Computed properties of Zr4CrCN4 (I4mm)

Zr4CrCN4 was derived from Ti4CrCN4 (I4mm; itself made from TiN by substitution) by replacing Ti by Zr.

We optimised the atoms and lattice with plane-wave PBEsol in VASP, keeping the symmetry. For comparison we relaxed it with the machine-learned potential SevenNet-l3i5.

Computing times, on virtual CPUs of a shared Intel Xeon server
Method | k-points | One run
PBEsol (VASP) | 11×11×11 | not given
r2SCAN (VASP) | 11×11×11 | not given
SevenNet-l3i5 | n/a | under 1 s on 1 CPU
PBEsol+DMFT (w2dynamics) | 12×12×12 | 6.6 min on 8 CPUs
One run is the wall time to compute the 10-atom cell from scratch, at fixed geometry with those k-points, plus any analysis of its bands, orbitals and charges, which differs between methods. DMFT's k-points and times are for primitive cells, which can have fewer atoms, and one run covers its bands and all the iterations of its loop.

The formation energy's elemental references include diamond-cubic C. The density of states is a broadened average over interpolated bands, and can be 20% or more from the value at the Fermi level itself. The spins were started parallel, and another order may lie lower.

Property | Method and value
Formation energy (eV/atom) | PBEsol gives −1.452, SevenNet-l3i5 gives −1.241
Spin moment per atom (μB) | PBEsol gives 0.29
Volume per atom (Å³) | PBEsol gives 11.55, SevenNet-l3i5 gives 12.04
Density of states at E_F (states/eV per atom) | PBEsol gives 0.31

It has no band gap in PBEsol, and the states at the Fermi level are mainly Zr d and Cr d. In Quantum ESPRESSO, PBEsol converged to another spin state. Dynamical mean-field theory (PBEsol+DMFT in w2dynamics; U = 5.7 eV and J = 0.7 eV on Cr d; a static U of 6 eV on N p) describes the paramagnet at 600 K. Such results depend on U and J, and some true Mott insulators stay metals. The paramagnet is a bad metal, in which d electrons of Cr scatter too strongly to form quasiparticles, so it has no mass enhancement. It has unscreened d moments of up to 3.2 μB.

At 0 K, SevenNet-l3i5 finds it unstable, with imaginary vibration at the zone centre (down to 133i cm⁻¹).

data_Zr4CrCN4
_symmetry_space_group_name_H-M 'I4mm'
_symmetry_Int_Tables_number 107
_cell_length_a 3.208
_cell_length_b 3.208
_cell_length_c 22.449
_cell_angle_alpha 90
_cell_angle_beta 90
_cell_angle_gamma 90
loop_
_atom_site_label
_atom_site_fract_x
_atom_site_fract_y
_atom_site_fract_z
C1 0 0 0.5012
N1 0 0 0.1064
N2 0 0 0.7004
N3 0 0 0.2946
N4 0 0 0.8979
Zr1 0 0 0.0011
Zr2 0 0 0.605
Zr3 0 0 0.7937
Zr4 0 0 0.3995
Cr1 0 0 0.2002